Crystal record: Rh3Ga2S2 (R-3m)

Rh3Ga2S2 was modelled from Rh3In2S2 (R-3m) by replacing In by Ga.

The DFT code relaxed the cell in r2SCAN, with the DFT code's soft PAW datasets, plane waves to 500 eV, Gaussian smearing of 0.1 eV. A copy was also relaxed with the hybrid HSE06 and PBEsol.

Computing times, on virtual CPUs of a shared AMD EPYC server
Method | k-points | One run
r2SCAN | 8×8×8 | 37 s on 1 CPU
PBEsol | 8×8×8 | 29 s on 1 CPU
HSE06 | 7×7×7 | 38 s on 6 CPUs
PBEsol+DMFT (w2dynamics) | 8×8×8 | not given
One run is the wall time to compute the 7-atom cell from scratch, at fixed geometry with those k-points, plus any analysis of its bands, orbitals and charges, which differs between methods. DMFT's k-points and times are for primitive cells, which can have fewer atoms, and one run covers its bands and all the iterations of its loop.

The formation energy's elemental references include the S8 molecule. HSE06 tends to make a metal's bands too wide and its moments too large, so a GGA is often nearer to measurement. The density of states is a broadened average over interpolated bands, and can be 20% or more from the value at the Fermi level itself.

{"space_group": "R-3m (No. 166, hexagonal axes)", "abc_angstrom": [5.513, 5.513, 12.721], "angles": [90, 90, 120], "sites": [["S", "6c", 0, 0, 0.2938], ["Rh", "9d", 0, 0.5, 0.5], ["Ga", "3a", 0, 0, 0], ["Ga", "3b", 0, 0, 0.5]]}

Property | Method and value
Formation energy (eV/atom) | r2SCAN gives −0.546, HSE06 gives −0.669, PBEsol gives −0.530
Volume per atom (Å³) | r2SCAN gives 15.94, HSE06 gives 15.80, PBEsol gives 15.58
Bulk modulus (GPa) | r2SCAN gives 124, HSE06 gives 125, PBEsol gives 130
Density of states within 0.4 eV of E_F (states/eV per atom) | r2SCAN gives 0.39, HSE06 gives 0.29, PBEsol gives 0.41
Shear modulus (GPa) | r2SCAN gives 62, HSE06 gives 63, PBEsol gives 63
Debye temperature from elasticity (K) | r2SCAN gives 376, HSE06 gives 378, PBEsol gives 378

It has no band gap in r2SCAN. It has none in HSE06 either. Dynamical mean-field theory (PBEsol+DMFT in w2dynamics; U = 4.5 eV and J = 0.67 eV on Rh d; a static U of 3 eV on S p) describes the paramagnet at 600 K. Such results depend on U and J, and some true Mott insulators stay metals. The paramagnet is a Fermi liquid. It has a mass enhancement of 1.1 and no large unscreened d moment.

At 0 K, PBEsol finds it unstable, with imaginary vibration at the zone centre (down to 48i cm⁻¹), though HSE06 finds no imaginary vibration at the zone centre.